Computed properties of PbCuSbTe3 (P21/m)

PbCuSbTe3 was built from BaCuSbTe3 (P21/m) by replacing Ba by Pb.

Method
We optimised the atoms and lattice with plane-wave HSE06 in VASP, keeping the symmetry. For comparison we relaxed it with r2SCAN (VASP), the machine-learned potential MACE-MPA-0 and PBEsol (VASP).

Computing times, on virtual CPUs of a shared Intel Xeon server
Method | k-points | One run
HSE06 (VASP) | 2×4×2 | 14 min on 16 CPUs
PBEsol (VASP) | 3×6×3 | 4.3 min on 2 CPUs
r2SCAN (VASP) | 3×6×3 | 4 min on 8 CPUs
MACE-MPA-0 | n/a | under 1 s on 1 CPU
One run is the wall time to compute the 12-atom cell from scratch, at fixed geometry with those k-points, plus any analysis of its bands, orbitals and charges, which differs between methods. Semilocal runs correct the energies, forces and stresses of HSE06 (VASP) for a coarse k-mesh, and a single run's time leaves them out.

Spin-orbit coupling is left out of the properties listed below, though the crystal holds Pb, Sb and Te. The HSE06 k-mesh is coarse, which can put its gap about 0.05 eV off.

Structure
Monoclinic, P21/m (No. 11), with a = 9.083 Å, b = 4.283 Å, c = 9.531 Å, β = 101.5°
Cu 2e (0.064, 3/4, 0.575)
Sb 2e (0.333, 1/4, 0.861)
Te 2e (0.894, 1/4, 0.134), 2e (0.425, 1/4, 0.170), 2e (0.230, 1/4, 0.517)
Pb 2e (0.178, 3/4, 0.265)

Sb has 6 Te at 2.90 to 3.22 Å.

Stability
At 0 K, MACE-MPA-0 finds no imaginary vibration in a supercell of 48 atoms.

Properties
Property | Method and value
Band gap (eV) | HSE06 gives 0.48, r2SCAN gives 0.17, PBEsol gives 0.02
Formation energy (eV/atom) | HSE06 gives −0.224, r2SCAN gives −0.197, MACE-MPA-0 gives −0.196, PBEsol gives −0.145
Volume per atom (Å³) | HSE06 gives 30.28, r2SCAN gives 30.54, MACE-MPA-0 gives 32.24, PBEsol gives 28.98
Bulk modulus (GPa) | MACE-MPA-0 gives 17

In HSE06 the gap is indirect.